Crystal record: LuFe2B2C (I4/mmm)

LuFe2B2C was modelled from LuNi2B2C (I4/mmm) by replacing Ni by Fe.

The geometry is from PBEsol (VASP, 520 eV cutoff) under symmetry constraints. Values from the machine-learned potential PET-OMat-S follow a separate relaxation.

Computing times, on virtual CPUs of a shared server
Method | k-points | One run
PBEsol (VASP) | 10×10×10 | 3.7 min on 1 CPU
MS2 (VASP) | 10×10×10 | 6.6 min on 6 CPUs
PET-OMat-S | n/a | under 1 s on 1 CPU
One run is the wall time to compute the 6-atom cell from scratch, at fixed geometry with those k-points, plus any analysis of its bands, orbitals and charges, which differs between methods.

The formation energy's elemental references include diamond-cubic C. The plasma energy is the unscreened one, from the bands' slopes on the Fermi surface, which was sampled on a fine grid of its own, and not on the k-mesh. It is not the plasmon's energy, which is shifted by transitions between bands. Among metals that have been measured, Drude fits to optical data mostly come within 10% of such values for simple and noble metals. They are up to about 40% lower for transition metals and their compounds, and lower still for strongly correlated ones. The mean over directions is a root mean square. Bulk LuFe2B2C was computed with parallel spins. At its relaxed geometry under PBEsol, the lower of two antiparallel starts ends within 15 meV per magnetic atom, so the true order is left open.

Formation energy (eV/atom): PBEsol gives −0.402, PET-OMat-S gives −0.409
Spin moment per atom (μB): PBEsol gives 0.51
Volume per atom (Å³): PBEsol gives 10.46, PET-OMat-S gives 10.76
Drude plasma energy (mean over directions), in eV: PBEsol gives 3.96

It has no band gap in PBEsol, and the states at the Fermi level are mainly Fe d.

At 0 K, PET-OMat-S finds no imaginary vibration in a supercell of 24 atoms.

The crystal is tetragonal (I4/mmm). Its primitive cell in JSON:
{"lattice_angstrom": [[0.0, -3.3823, 0.0], [-3.3823, 0.0, 0.0], [1.6912, -1.6912, -5.4855]], "species": ["B", "B", "C", "Fe", "Fe", "Lu"], "fractional": [[0.3643, 0.6357, 0.2714], [0.6357, 0.3643, 0.7286], [0.5, 0.5, 0.0], [0.75, 0.75, 0.5], [0.25, 0.25, 0.5], [0.0, 0.0, 0.0]]}